Relaxed structures: NbWO4

Sheets with different numbers of (100) layers were taken from layered NbWO4, stacked as in the bulk. Indices refer to the conventional cell of the ordered crystal (Cm). On the hexagonal axes of the simpler crystal in which Nb and W aren't told apart, (100) is of the type {0001}. Each sheet stands free in vacuum, and its atoms and in-plane lattice relaxed.

A sheet of NbWO4 (Cm), 1 layer, relaxed in PBE+D3(BJ) (GPAW):
6
Lattice="5.0303 0 0 0 2.892 0 0 0 15.3986" pbc="T T F"
O 3.389 0 6.501
O 0.802 1.446 6.506
W 5.015 0 7.701
Nb 2.532 1.446 7.701
O 3.389 0 8.901
O 0.802 1.446 8.895

A sheet of NbWO4 (Cm), 2 layers, relaxed in PBE+D3(BJ) (GPAW):
12
Lattice="5.0286 0 0 0 2.891 0 0 0 20.3053" pbc="T T F"
O 3.388 0 6.477
O 0.803 1.445 6.482
W 5.014 0 7.677
Nb 2.532 1.445 7.678
O 3.389 0 8.873
O 0.802 1.445 8.87
O 4.975 0 11.441
O 2.533 1.445 11.433
Nb 1.675 0 12.63
W 4.158 1.445 12.632
O 4.975 0 13.827
O 2.532 1.445 13.831
